Computed properties of NaAgTa2O6 (R3)

NaAgTa2O6 was built from LiAgTa2O6 (R3; itself made from LiTaO3 by substitution) by replacing Li by Na.

How was it computed?
We optimised the atoms and lattice with plane-wave PBEsol in VASP, keeping the symmetry. We then ran G0W0@PBE (VASP) on the result. For comparison we relaxed it with the machine-learned potential MACE-MPA-0.

Computing times, on virtual CPUs of a shared server
Method | k-points | One run
PBEsol (VASP) | 6×6×6 | 2.9 min on 1 CPU
G0W0@PBE (VASP) | 3×3×3 | 18 min on 16 CPUs
MACE-MPA-0 | n/a | under 1 s on 1 CPU
One run is the wall time to compute the 10-atom cell from scratch, at fixed geometry with those k-points, plus any analysis of its bands, orbitals and charges, which differs between methods.

The relaxed crystal lies within 0.1 Å of the higher symmetry R32. In a test of crystals so near a higher symmetry, about one in twenty had stopped over 1 meV per atom short of its minimum. The G0W0@PBE k-mesh misses a band edge, which was reached by a step of 0.14 eV along the PBEsol bands.

What does the calculation predict?
Property | Method and value
Band gap (eV) | PBEsol gives 1.90, G0W0@PBE gives 3.48
Formation energy (eV/atom) | PBEsol gives −2.387, MACE-MPA-0 gives −2.487
Volume per atom (Å³) | PBEsol gives 11.93, MACE-MPA-0 gives 12.38
Bulk modulus (GPa) | MACE-MPA-0 gives 136

In PBEsol the gap is indirect; the valence edge is mainly Ag d and O p; the conduction edge is mainly Ta d.

What is known of its stability?
At 0 K, PBEsol finds no imaginary vibration at the zone centre.

Where are the atoms?
The crystal is trigonal (R3). Its primitive cell in JSON:
{"lattice_angstrom": [[-2.747, -1.586, -4.5655], [0.0, 3.172, -4.5655], [2.747, -1.586, -4.5655]], "species": ["Na", "O", "O", "O", "O", "O", "O", "Ag", "Ta", "Ta"], "fractional": [[0.7512, 0.7512, 0.7512], [0.1885, 0.7529, 0.3165], [0.6861, 0.819, 0.253], [0.253, 0.6861, 0.819], [0.819, 0.253, 0.6861], [0.7529, 0.3165, 0.1885], [0.3165, 0.1885, 0.7529], [0.2523, 0.2523, 0.2523], [0.0026, 0.0026, 0.0026], [0.5015, 0.5015, 0.5015]]}